Computed properties of LaAu4Ge3 (P4/mmm)

LaAu4Ge3 was modelled from LaAu4Ga3 (P4/mmm) by replacing Ga by Al, then replacing Al by Ge.

How was it computed?
r2SCAN: meta-GGA DFT (our DFT code), gave the structure
HSE06: hybrid DFT (our DFT code), relaxed for itself
PBEsol: plane-wave DFT (our DFT code), relaxed for itself
PET-OMat-S: machine-learned potential, relaxed for itself

Computing times, on virtual CPUs of a shared AMD EPYC server
Method | k-points | One run
r2SCAN (our DFT code) | 8×8×4 | 68 s on 1 CPU
r2SCAN (VASP) | 8×8×4 | not given
PBEsol (our DFT code) | 8×8×4 | 58 s on 1 CPU
r2SCAN+D3(BJ)-ATM+SOC (our DFT code) | 8×8×4 | 95 s on 2 CPUs
HSE06 (our DFT code) | 7×7×3 | 60 s on 4 CPUs
PET-OMat-S | n/a | under 1 s on 1 CPU
One run is the wall time to compute the 8-atom cell from scratch, at fixed geometry with those k-points, plus any analysis of its bands, orbitals and charges, which differs between methods.

HSE06 tends to make a metal's bands too wide and its moments too large, so a GGA is often nearer to measurement. The density of states is a broadened average over interpolated bands, and can be 20% or more from the value at the Fermi level itself.

Where are the atoms?
The crystal is tetragonal (P4/mmm). Its primitive cell in extended XYZ format, in Å:
8
Lattice="4.5385 0 0 0 4.5385 0 0 0 7.9383" pbc="T T T"
Ge 0 0 3.969
Ge 2.269 2.269 1.237
Ge 2.269 2.269 6.702
La 0 0 0
Au 0 2.269 2.486
Au 0 2.269 5.452
Au 2.269 0 2.486
Au 2.269 0 5.452

What is known of its stability?
At 0 K, PBEsol finds a vibration that is very soft or unstable.

What does the calculation predict?
Property | r2SCAN | HSE06 | PBEsol | PET-OMat-S
Formation energy (eV/atom) | −0.366 | −0.378 | −0.389 | −0.389
Volume per atom (Å³) | 20.44 | 20.38 | 19.90 | 21.03
Density of states at E_F (states/eV per atom) | 0.38 | 0.28 | 0.39 | n/a
Highest phonon at Γ (cm⁻¹) | n/a | 243 | 243 | 234

It has no band gap in r2SCAN. It has none in HSE06 either. MS-B86bl in the program VASP has no result, as it failed a test of convergence.